Computed properties of TiTaAg2 (P-6m2)

This crystal was derived from TiTaCu2 (P-6m2; itself made from Ti by substitution) by replacing Cu by Ag.

r2SCAN: meta-GGA DFT (our DFT code), gave the structure
PBEsol: plane-wave DFT (our DFT code), relaxed for itself

Computing times, on virtual CPUs of a shared Intel Xeon (Granite Rapids) server
Method | k-points | One run
r2SCAN (our DFT code) | 17×17×5 | 2 min on 1 CPU
r2SCAN (VASP) | 17×17×5 | not given
PBEsol (our DFT code) | 17×17×5 | 64 s on 1 CPU
r2SCAN+SOC (our DFT code) | 17×17×5 | 6.1 min on 1 CPU
One run is the wall time to compute the 4-atom cell from scratch, at fixed geometry with those k-points, plus any analysis of its bands, orbitals and charges, which differs between methods.

The plasma energy is the unscreened one, from the bands' slopes on the Fermi surface, which was sampled on a fine grid of its own, and not on the k-mesh. It is not the plasmon's energy, which is shifted by transitions between bands. Among metals that have been measured, Drude fits to optical data mostly come within 10% of such values for simple and noble metals. They are up to about 40% lower for transition metals and their compounds, and lower still for strongly correlated ones. The mean over directions is a root mean square. Spin-orbit coupling can matter with Ta: in tests on metals with 5d elements, it lowered the plasma energy by 5% typically and 17% at most. The product ρλ of resistivity and mean free path follows from the Fermi surface alone, which was sampled on a fine grid of its own, and not on the k-mesh. It assumes one mean free path λ for all electrons, and gives neither ρ nor λ by itself. The smaller it is, the less resistivity a thin film's or wire's surfaces add. As a guide to real films it is rough: among metals that have been measured, fits to resistivity against thickness match it for some, and are larger for most, at times tenfold. The mean over directions is a harmonic one. Spin-orbit coupling can matter with Ta: in tests on W and Pt, it raised ρλ by 10 to 25%.

The crystal is hexagonal (P-6m2). Its primitive cell in extended XYZ format, in Å:
4
Lattice="2.8385 0 0 -1.4193 2.4582 0 0 0 9.8866" pbc="T T T"
Ti 0 0 0
Ag 0 1.639 2.442
Ag 0 1.639 7.445
Ta 0 0 4.943

Property | Method and value
Formation energy (eV/atom) | r2SCAN gives 0.280, PBEsol gives 0.205
Volume per atom (Å³) | r2SCAN gives 17.25, PBEsol gives 16.77
Drude plasma energy (mean over directions), in eV | r2SCAN gives 4.46, PBEsol gives 4.50
Resistivity times mean free path, ρλ (mean over directions), in 10⁻¹⁶ Ω m² | r2SCAN gives 11.77, PBEsol gives 11.65

It has no band gap in r2SCAN, and the states at the Fermi level are mainly Ti d and Ta d.

At 0 K, PBEsol finds an imaginary vibration in a supercell of 72 atoms, which may only come from too few k-points. In r2SCAN it is unstable against its elements.